Relaxed structures: TiO2

Biaxial strain was applied to TiO2 in the (100) plane. Positive strain is tensile. The atoms and the rest of the lattice relaxed, so that the only stress is the imposed one.

TiO2 (I41/amd), relaxed in optB86b-vdW (VASP):
{"group": "I4_1/amd", "origin": 2, "cell": {"a": 3.798, "c": 9.556}, "sites": [["O", "8e", 0, 0.25, 0.0835], ["Ti", "4a", 0, 0.25, 0.875]]}

TiO2 (I41/amd), -1% biaxial strain in the (100) plane, relaxed in PBEsol (Quantum ESPRESSO):
{"group": "Imma", "cell": {"a": 3.735, "b": 3.805, "c": 9.457}, "sites": [["O", "4e", 0, 0.25, 0.3339], ["O", "4e", 0, 0.25, 0.9161], ["Ti", "4e", 0, 0.25, 0.123]]}

TiO2 (I41/amd), -2% biaxial strain in the (100) plane, relaxed in PBEsol (Quantum ESPRESSO):
{"group": "Imma", "cell": {"a": 3.697, "b": 3.836, "c": 9.361}, "sites": [["O", "4e", 0, 0.25, 0.335], ["O", "4e", 0, 0.25, 0.9146], ["Ti", "4e", 0, 0.25, 0.1212]]}

TiO2 (I41/amd), -3% biaxial strain in the (100) plane, relaxed in PBEsol (Quantum ESPRESSO):
{"group": "Imma", "cell": {"a": 3.66, "b": 3.865, "c": 9.266}, "sites": [["O", "4e", 0, 0.25, 0.3361], ["O", "4e", 0, 0.25, 0.913], ["Ti", "4e", 0, 0.25, 0.1194]]}

TiO2 (I41/amd), -3% biaxial strain in the (100) plane, relaxed in optB86b-vdW (VASP):
{"group": "Imma", "cell": {"a": 3.684, "b": 3.887, "c": 9.27}, "sites": [["O", "4e", 0, 0.25, 0.337], ["O", "4e", 0, 0.25, 0.9121], ["Ti", "4e", 0, 0.25, 0.1196]]}

TiO2 (I41/amd), -3% biaxial strain in the (100) plane, relaxed in r2SCAN (our DFT code):
{"group": "Imma", "cell": {"a": 3.665, "b": 3.871, "c": 9.296}, "sites": [["O", "4e", 0, 0.25, 0.336], ["O", "4e", 0, 0.25, 0.9137], ["Ti", "4e", 0, 0.25, 0.1196]]}

TiO2 (I41/amd), -3% biaxial strain in the (100) plane, relaxed in PBE (SIESTA):
{"group": "Imma", "cell": {"a": 3.69, "b": 3.902, "c": 9.422}, "sites": [["O", "4e", 0, 0.25, 0.1648], ["O", "4e", 0, 0.25, 0.5854], ["Ti", "4e", 0, 0.25, 0.3808]]}

TiO2 (I41/amd), -3% biaxial strain in the (100) plane, other dimensions held, relaxed in PBEsol (Quantum ESPRESSO):
{"group": "Imma", "cell": {"a": 3.66, "b": 3.773, "c": 9.266}, "sites": [["O", "4e", 0, 0.25, 0.3359], ["O", "4e", 0, 0.25, 0.9131], ["Ti", "4e", 0, 0.25, 0.1217]]}

TiO2 (I41/amd), -3% biaxial strain in the (100) plane, other dimensions held, relaxed in r2SCAN (our DFT code):
{"group": "Imma", "cell": {"a": 3.665, "b": 3.778, "c": 9.296}, "sites": [["O", "4e", 0, 0.25, 0.3356], ["O", "4e", 0, 0.25, 0.9137], ["Ti", "4e", 0, 0.25, 0.1218]]}
